Relaxed structures: GeSi9

In GeSi9, every Ge atom was replaced by C or Sn. Each began in the structure of GeSi9, and the atoms and the lattice relaxed within its symmetry.

SnSi9 (I-4m2), held on the lattice of GeSi9, relaxed in PBEsol (VASP):
{"group": "I-4m2", "cell": {"a": 3.862, "c": 27.222}, "sites": [["Si", "2b", 0, 0, 0.5], ["Si", "4e", 0, 0, 0.0962], ["Si", "4e", 0, 0, 0.3082], ["Si", "4f", 0, 0.5, 0.0481], ["Si", "4f", 0, 0.5, 0.6444], ["Sn", "2c", 0, 0.5, 0.25]]}
